Relaxed structures: Mg2Zn3SSe4

Films of Mg2Zn3SSe4 with (010) faces were cut to different thicknesses. Each has the bulk's composition, and bare surfaces. Indices refer to the conventional cell of the ordered crystal (Cm). The in-plane lattice was held at the bulk's, and all atoms relaxed.

Mg2Zn3SSe4 (Cm), relaxed in PBEsol:
{"group": "Cm", "cell": {"a": 20.881, "b": 4.026, "c": 5.717, "beta": 105.79}, "sites": [["Mg", "2a", 0.0022, 0, 0.0242], ["Mg", "2a", 0.2977, 0.5, 0.7922], ["S", "2a", 0.5, 0, 0.2665], ["Se", "2a", 0.1017, 0, 0.8396], ["Se", "2a", 0.1936, 0.5, 0.4297], ["Se", "2a", 0.3021, 0, 0.0682], ["Se", "2a", 0.4027, 0.5, 0.6443], ["Zn", "2a", 0.0962, 0.5, 0.5902], ["Zn", "2a", 0.1993, 0, 0.1916], ["Zn", "2a", 0.4046, 0, 0.4036]]}

Mg2Zn3SSe4 (Cm), relaxed in r2SCAN:
{"group": "Cm", "cell": {"a": 20.981, "b": 4.045, "c": 5.736, "beta": 105.79}, "sites": [["Mg", "2a", 0.0018, 0, 0.0232], ["Mg", "2a", 0.298, 0.5, 0.7931], ["S", "2a", 0, 0.5, 0.2646], ["Se", "2a", 0.1013, 0, 0.8406], ["Se", "2a", 0.1943, 0.5, 0.4321], ["Se", "2a", 0.3019, 0, 0.066], ["Se", "2a", 0.4026, 0.5, 0.6451], ["Zn", "2a", 0.0963, 0.5, 0.5904], ["Zn", "2a", 0.1992, 0, 0.192], ["Zn", "2a", 0.4044, 0, 0.4029]]}

The (010) surface of Mg2Zn3SSe4 (Cm), 4.0 Å film, relaxed in HSE06:
20
Lattice="20.2782 0.0039 0 -0.0086 5.7561 0 0 0 15.0131" pbc="T T F"
Se 12.19 1.632 5.951
Se 7.934 1.611 6.143
Se 16.431 1.612 6.285
Se 3.95 1.75 6.523
S 0.035 1.741 6.814
Mg 10.099 2.652 6.879
Mg 14.239 2.609 7.015
Zn 6.066 2.662 7.222
Zn 18.296 2.654 7.378
Zn 12.115 5.56 7.463
Zn 1.98 2.68 7.551
Zn 8.153 5.53 7.635
Zn 16.2 5.542 7.791
Mg 4.096 5.485 7.998
Mg 20.233 5.532 8.134
S 10.169 4.621 8.199
Se 14.085 4.63 8.49
Se 6.287 4.488 8.728
Se 18.069 4.491 8.87
Se 2.046 4.508 9.062

The (010) surface of Mg2Zn3SSe4 (Cm), 4.0 Å film, relaxed in PBEsol:
20
Lattice="20.0931 -0.0001 0 -0.0097 5.7175 0 0 0 15.0131" pbc="T T F"
Se 12.079 1.614 5.928
Se 7.839 1.589 6.135
Se 16.304 1.59 6.277
Se 3.906 1.766 6.517
S 0.039 1.753 6.802
Mg 10.001 2.619 6.911
Mg 14.113 2.571 7.05
Zn 6.009 2.641 7.242
Zn 18.132 2.63 7.397
Zn 12.002 5.525 7.434
Zn 1.96 2.667 7.579
Zn 8.08 5.489 7.616
Zn 16.051 5.5 7.771
Mg 4.062 5.43 7.963
Mg 20.043 5.478 8.102
S 10.081 4.612 8.211
Se 13.947 4.625 8.496
Se 6.253 4.449 8.736
Se 17.88 4.447 8.878
Se 2.028 4.473 9.085

The (010) surface of Mg2Zn3SSe4 (Cm), 4.0 Å film, relaxed in r2SCAN:
20
Lattice="20.1905 0.0032 0 -0.0088 5.7359 0 0 0 15.0131" pbc="T T F"
Se 12.137 1.623 5.947
Se 7.888 1.6 6.147
Se 16.372 1.602 6.287
Se 3.93 1.758 6.53
S 0.037 1.748 6.817
Mg 10.052 2.636 6.89
Mg 14.181 2.591 7.025
Zn 6.039 2.651 7.231
Zn 18.219 2.642 7.386
Zn 12.062 5.542 7.451
Zn 1.971 2.673 7.562
Zn 8.119 5.508 7.627
Zn 16.13 5.521 7.782
Mg 4.081 5.457 7.988
Mg 20.142 5.505 8.123
S 10.128 4.617 8.197
Se 14.021 4.627 8.483
Se 6.273 4.469 8.726
Se 17.978 4.47 8.866
Se 2.037 4.489 9.067

The (010) surface of Mg2Zn3SSe4 (Cm), 6.0 Å film, relaxed in HSE06:
30
Lattice="20.2782 0.0039 0 -0.0086 5.7561 0 0 0 17.0263" pbc="T T F"
Se 16.352 1.401 6.349
Se 4.006 1.505 6.294
Se 8.044 1.439 6.37
S 0.019 1.538 6.449
Se 12.123 1.454 6.352
Mg 14.25 2.701 6.773
Mg 10.084 2.83 6.815
Zn 1.972 2.608 6.881
Zn 6.031 2.62 6.889
Zn 18.344 2.603 6.894
Mg 4.078 0.168 8.513
Zn 8.184 0.206 8.513
Zn 16.227 0.205 8.513
Mg 20.259 0.214 8.513
Zn 12.084 0.252 8.513
Se 2.007 4.404 8.513
Se 6.163 4.427 8.513
Se 18.2 4.413 8.513
S 10.13 4.569 8.513
Se 14.153 4.555 8.513
Zn 1.972 2.608 10.145
Zn 6.031 2.62 10.137
Zn 18.344 2.603 10.133
Mg 10.084 2.83 10.212
Mg 14.25 2.701 10.253
S 0.019 1.538 10.577
Se 8.044 1.439 10.656
Se 16.352 1.401 10.678
Se 4.006 1.505 10.732
Se 12.123 1.454 10.674

The (010) surface of Mg2Zn3SSe4 (Cm), 6.0 Å film, relaxed in PBEsol:
30
Lattice="20.0931 -0.0001 0 -0.0097 5.7175 0 0 0 17.0263" pbc="T T F"
Se 3.967 1.507 6.288
Se 7.948 1.406 6.376
Se 12.009 1.419 6.351
Se 16.226 1.362 6.355
S 0.022 1.535 6.44
Mg 14.13 2.675 6.796
Mg 9.982 2.812 6.832
Zn 1.953 2.574 6.931
Zn 5.969 2.59 6.942
Zn 18.184 2.567 6.945
Mg 4.053 0.19 8.513
Zn 8.123 0.225 8.513
Zn 16.067 0.221 8.513
Mg 20.066 0.222 8.513
Zn 11.968 0.277 8.513
Se 1.991 4.38 8.513
Se 6.132 4.407 8.513
Se 18.009 4.384 8.513
S 10.042 4.571 8.513
Se 14.012 4.551 8.513
Zn 1.953 2.574 10.095
Zn 5.969 2.59 10.084
Zn 18.184 2.567 10.081
Mg 14.13 2.675 10.23
Mg 9.982 2.812 10.194
Se 7.948 1.406 10.65
S 0.022 1.535 10.586
Se 12.009 1.419 10.675
Se 16.226 1.362 10.671
Se 3.967 1.507 10.739

The (010) surface of Mg2Zn3SSe4 (Cm), 6.0 Å film, relaxed in r2SCAN:
30
Lattice="20.1905 0.0032 0 -0.0088 5.7359 0 0 0 17.0263" pbc="T T F"
Se 3.987 1.509 6.298
Se 7.997 1.427 6.377
Se 12.07 1.444 6.356
Se 16.293 1.39 6.355
S 0.021 1.538 6.452
Mg 14.193 2.696 6.772
Mg 10.035 2.826 6.811
Zn 1.963 2.587 6.908
Zn 6.001 2.601 6.917
Zn 18.269 2.583 6.922
Mg 4.066 0.168 8.513
Zn 8.155 0.213 8.513
Zn 16.151 0.213 8.513
Mg 20.167 0.209 8.513
Zn 12.031 0.261 8.513
Se 1.999 4.388 8.513
Se 6.149 4.413 8.513
Se 18.109 4.397 8.513
Se 14.089 4.548 8.513
S 10.089 4.565 8.513
Zn 1.963 2.587 10.118
Zn 6.001 2.601 10.109
Zn 18.269 2.583 10.104
Mg 10.035 2.826 10.215
Mg 14.193 2.696 10.254
Se 7.997 1.427 10.649
S 0.021 1.538 10.575
Se 12.07 1.444 10.671
Se 16.293 1.39 10.671
Se 3.987 1.509 10.728

The (010) surface of Mg2Zn3SSe4 (Cm), 8.1 Å film, relaxed in HSE06:
40
Lattice="20.2782 0.0039 0 -0.0086 5.7561 0 0 0 19.0394" pbc="T T F"
Se 12.127 1.393 6.201
Se 7.998 1.411 6.294
Se 16.407 1.396 6.294
Se 3.972 1.574 6.29
S 0.039 1.593 6.502
Mg 14.25 2.554 6.845
Mg 10.085 2.676 6.881
Zn 6.027 2.585 6.98
Zn 18.346 2.599 7.014
Zn 1.973 2.646 7.057
Zn 8.163 0.079 8.328
Zn 12.09 0.086 8.251
Mg 4.072 0.137 8.392
Zn 16.248 0.101 8.352
Mg 20.262 0.225 8.483
S 10.124 4.494 8.469
Se 14.168 4.483 8.476
Se 6.146 4.383 8.585
Se 18.226 4.39 8.624
Se 1.996 4.403 8.705
Se 12.14 1.527 10.334
Se 8.091 1.51 10.415
Se 16.289 1.507 10.454
Se 4.033 1.603 10.563
S 20.267 1.618 10.571
Mg 14.207 3.017 10.647
Mg 10.119 3.101 10.557
Zn 6.105 2.977 10.687
Zn 18.298 2.959 10.711
Zn 1.947 2.962 10.788
Zn 8.202 5.475 12.025
Zn 12.108 5.526 11.983
Zn 16.162 5.465 12.059
Mg 4.106 5.43 12.195
Mg 20.22 5.556 12.159
S 10.174 4.473 12.538
Se 6.263 4.273 12.745
Se 18.133 4.291 12.746
Se 14.106 4.454 12.749
Se 1.983 4.27 12.838

The (010) surface of Mg2Zn3SSe4 (Cm), 8.1 Å film, relaxed in PBEsol:
40
Lattice="20.0931 -0.0001 0 -0.0097 5.7175 0 0 0 19.0394" pbc="T T F"
Se 12.012 1.346 6.215
Se 7.901 1.373 6.317
Se 16.282 1.358 6.314
Se 3.93 1.601 6.274
S 0.044 1.615 6.478
Mg 14.124 2.494 6.928
Zn 5.97 2.557 7.032
Mg 9.987 2.624 6.956
Zn 1.955 2.633 7.099
Zn 18.182 2.569 7.061
Zn 8.092 0.082 8.347
Zn 11.975 0.084 8.263
Zn 16.1 0.103 8.367
Mg 4.042 0.158 8.368
Mg 20.072 0.24 8.457
S 10.03 4.484 8.5
Se 14.035 4.471 8.504
Se 6.102 4.354 8.603
Se 18.047 4.357 8.638
Se 1.978 4.38 8.725
Se 12.03 1.521 10.314
Se 8.005 1.498 10.402
Se 16.153 1.495 10.436
Se 3.993 1.613 10.535
S 20.081 1.626 10.54
Mg 10.021 3.098 10.582
Zn 18.134 2.94 10.693
Zn 6.048 2.961 10.672
Mg 14.084 3.016 10.672
Zn 1.923 2.942 10.776
Zn 11.996 5.492 11.94
Zn 8.13 5.427 11.978
Zn 16.011 5.415 12.007
Mg 4.072 5.353 12.111
Mg 20.029 5.483 12.083
S 10.086 4.473 12.562
Se 6.23 4.216 12.725
Se 17.943 4.232 12.723
Se 1.961 4.205 12.825
Se 13.972 4.46 12.765

The (010) surface of Mg2Zn3SSe4 (Cm), 8.1 Å film, relaxed in r2SCAN:
40
Lattice="20.1905 0.0032 0 -0.0088 5.7359 0 0 0 19.0394" pbc="T T F"
Se 12.073 1.376 6.215
Se 7.951 1.395 6.31
Se 16.348 1.381 6.308
Se 3.953 1.584 6.292
S 0.04 1.601 6.499
Mg 14.192 2.54 6.856
Mg 10.037 2.665 6.888
Zn 5.999 2.568 7.004
Zn 18.269 2.581 7.036
Zn 1.964 2.633 7.074
Zn 8.132 0.082 8.342
Zn 12.037 0.089 8.265
Mg 4.058 0.142 8.389
Zn 16.175 0.104 8.363
Mg 20.171 0.226 8.476
S 10.081 4.485 8.477
Se 14.105 4.473 8.482
Se 6.127 4.367 8.588
Se 18.139 4.372 8.624
Se 1.988 4.388 8.704
Se 12.087 1.521 10.335
Se 8.048 1.503 10.415
Se 16.226 1.5 10.452
Se 4.014 1.603 10.558
S 20.18 1.619 10.562
Mg 10.071 3.092 10.563
Zn 6.076 2.971 10.676
Mg 14.149 3.011 10.651
Zn 18.222 2.952 10.697
Zn 1.937 2.955 10.775
Zn 8.169 5.447 12.003
Zn 16.09 5.438 12.035
Zn 12.055 5.502 11.965
Mg 4.093 5.407 12.184
Mg 20.128 5.534 12.151
S 10.131 4.47 12.541
Se 6.248 4.247 12.731
Se 18.042 4.265 12.729
Se 14.044 4.454 12.747
Se 1.974 4.242 12.825
